Relaxed structures: VOBr3

In VOBr3, every V atom was replaced by P, Nb or Ta. Each began in the structure of VOBr3, and the atoms and the lattice relaxed within its symmetry.

VOBr3 (Aem2), relaxed in r2SCAN+D3(BJ) (VASP):
{"group": "Aem2", "cell": {"a": 8.357, "b": 11.376, "c": 6.53}, "sites": [["Br", "4c", 0.339, 0.25, 0.4062], ["Br", "8d", 0.2512, 0.0826, 0.8836], ["O", "4c", 0.0132, 0.25, 0.6454], ["V", "4c", 0.1963, 0.25, 0.7039]]}

VOBr3 (Aem2), relaxed in rev-vdW-DF2 (VASP):
{"group": "Aem2", "cell": {"a": 8.295, "b": 11.34, "c": 6.581}, "sites": [["Br", "4c", 0.3405, 0.25, 0.407], ["Br", "8d", 0.2511, 0.081, 0.8831], ["O", "4c", 0.0107, 0.25, 0.6455], ["V", "4c", 0.1963, 0.25, 0.7041]]}

VOBr3 (Aem2), relaxed in HSE06+D3 (VASP):
{"group": "Aem2", "cell": {"a": 8.768, "b": 11.78, "c": 6.901}, "sites": [["Br", "4c", 0.329, 0.25, 0.9259], ["Br", "8d", 0.2504, 0.0898, 0.3819], ["O", "4c", 0.0249, 0.25, 0.1608], ["V", "4c", 0.1979, 0.25, 0.2103]]}

POBr3 (Aem2), relaxed in rev-vdW-DF2 (VASP):
{"group": "Aem2", "cell": {"a": 8.37, "b": 10.717, "c": 6.6}, "sites": [["Br", "4c", 0.339, 0.25, 0.9425], ["Br", "8d", 0.2516, 0.0847, 0.3801], ["O", "4c", 0.0042, 0.25, 0.1513], ["P", "4c", 0.1745, 0.25, 0.2067]]}

POBr3 (Aem2), relaxed in HSE06+D3 (VASP):
{"group": "Aem2", "cell": {"a": 8.558, "b": 11.021, "c": 7.05}, "sites": [["Br", "4c", 0.3264, 0.25, 0.4531], ["Br", "8d", 0.2471, 0.0929, 0.8599], ["O", "4c", 0.0072, 0.25, 0.6507], ["P", "4c", 0.1721, 0.25, 0.6991]]}

NbOBr3 (Aem2), unstable to distortion according to a learned potential, relaxed in rev-vdW-DF2 (VASP):
{"group": "Aem2", "cell": {"a": 8.184, "b": 13.812, "c": 5.624}, "sites": [["Br", "4c", 0.3591, 0.25, 0.4301], ["Br", "8d", 0.2329, 0.0851, 0.8831], ["Nb", "4c", 0.1578, 0.25, 0.7585], ["O", "4c", 0.0171, 0.25, 0.068]]}

NbOBr3 (Aem2), unstable to distortion according to a learned potential, relaxed in HSE06+D3 (VASP):
{"group": "Aem2", "cell": {"a": 8.871, "b": 14.352, "c": 5.598}, "sites": [["Br", "4c", 0.3539, 0.25, 0.4589], ["Br", "8d", 0.2074, 0.0929, 0.8861], ["Nb", "4c", 0.1472, 0.25, 0.7484], ["O", "4c", 0.0026, 0.25, 0.0434]]}

TaOBr3 (Aem2), unstable to distortion according to a learned potential, relaxed in r2SCAN+D3(BJ) (VASP):
{"group": "Aem2", "cell": {"a": 8.363, "b": 14.016, "c": 5.565}, "sites": [["Br", "4c", 0.3565, 0.25, 0.4374], ["Br", "8d", 0.2298, 0.0887, 0.8837], ["O", "4c", 0.0141, 0.25, 0.0567], ["Ta", "4c", 0.1539, 0.25, 0.7614]]}

TaOBr3 (Aem2), unstable to distortion according to a learned potential, relaxed in rev-vdW-DF2 (VASP):
{"group": "Aem2", "cell": {"a": 8.292, "b": 13.866, "c": 5.59}, "sites": [["Br", "4c", 0.3574, 0.25, 0.4334], ["Br", "8d", 0.2353, 0.0866, 0.8842], ["O", "4c", 0.0159, 0.25, 0.0589], ["Ta", "4c", 0.156, 0.25, 0.7622]]}

TaOBr3 (Aem2), unstable to distortion according to a learned potential, relaxed in HSE06+D3 (VASP):
{"group": "Aem2", "cell": {"a": 8.946, "b": 14.381, "c": 5.586}, "sites": [["Br", "4c", 0.3519, 0.25, 0.464], ["Br", "8d", 0.2098, 0.0935, 0.8859], ["O", "4c", 0.0031, 0.25, 0.0342], ["Ta", "4c", 0.1446, 0.25, 0.7529]]}

NbOBr3 (Aem2), held on the lattice of VOBr3, relaxed in r2SCAN+D3(BJ) (VASP):
{"group": "Aem2", "cell": {"a": 8.357, "b": 11.376, "c": 6.53}, "sites": [["Br", "4c", 0.3673, 0.25, 0.5045], ["Br", "8d", 0.2124, 0.0549, 0.8652], ["Nb", "4c", 0.1378, 0.25, 0.7423], ["O", "4c", 0.0088, 0.25, 0.0455]]}

NbOBr3 (Aem2), held on the lattice of VOBr3, relaxed in rev-vdW-DF2 (VASP):
{"group": "Aem2", "cell": {"a": 8.293, "b": 11.338, "c": 6.579}, "sites": [["Br", "4c", 0.3707, 0.25, 0.0153], ["Br", "8d", 0.2132, 0.0528, 0.3706], ["Nb", "4c", 0.1375, 0.25, 0.2512], ["O", "4c", 0.0105, 0.25, 0.5531]]}
